Crystal record: NbSi5Mo2Ru4 (I4/mmm)

This crystal was modelled from Ti3MoRu2 (P4/mmm) by replacing 83.3% of the Ti by Si in an ordered pattern, then replacing Ti by Nb.

We optimised the atoms and lattice with plane-wave r2SCAN in our DFT code, keeping the symmetry. For comparison we relaxed it with the hybrid HSE06 (our DFT code), PBEsol (our DFT code) and the machine-learned potential PET-OMAD-S.

Computing times, on virtual CPUs of a shared AMD EPYC server
Method | k-points | One run
r2SCAN (our DFT code) | 8×8×8 | 66 s on 1 CPU
r2SCAN (VASP) | 8×8×8 | not given
PBEsol (our DFT code) | 8×8×8 | 41 s on 1 CPU
r2SCAN+SOC (our DFT code) | 8×8×8 | 83 s on 2 CPUs
HSE06 (our DFT code) | 8×8×8 | 51 s on 12 CPUs
PET-OMAD-S | n/a | under 1 s on 1 CPU
One run is the wall time to compute the 12-atom cell from scratch, at fixed geometry with those k-points, plus any analysis of its bands, orbitals and charges, which differs between methods.

HSE06 tends to make a metal's bands too wide and its moments too large, so a GGA is often nearer to measurement. The density of states is a broadened average over interpolated bands, and can be 20% or more from the value at the Fermi level itself.

data_NbSi5Mo2Ru4
_symmetry_space_group_name_H-M 'I4/mmm'
_symmetry_Int_Tables_number 139
_cell_length_a 4.215
_cell_length_b 4.215
_cell_length_c 18.135
_cell_angle_alpha 90
_cell_angle_beta 90
_cell_angle_gamma 90
loop_
_atom_site_label
_atom_site_fract_x
_atom_site_fract_y
_atom_site_fract_z
Si1 0 0 0
Nb1 0 0 0.5
Si2 0 0 0.166
Si3 0 0 0.3335
Mo1 0 0.5 0.25
Ru1 0 0.5 0.0857

Formation energy (eV/atom): r2SCAN gives −0.424, HSE06 gives −0.532, PBEsol gives −0.482, PET-OMAD-S gives −0.520
Volume per atom (Å³): r2SCAN gives 13.42, HSE06 gives 13.25, PBEsol gives 13.31, PET-OMAD-S gives 13.29
Bulk modulus (GPa): PBEsol gives 259, PET-OMAD-S gives 245
Density of states within 0.4 eV of E_F (states/eV per atom): r2SCAN gives 0.46, HSE06 gives 0.37, PBEsol gives 0.50
Shear modulus (GPa): PBEsol gives 90, PET-OMAD-S gives 95
Debye temperature from elasticity (K): PBEsol gives 456, PET-OMAD-S gives 468

It has no band gap in r2SCAN, and the states at the Fermi level are mainly Mo d and Ru d. It has none in HSE06 either.

At 0 K, PBEsol finds no imaginary vibration at the zone centre.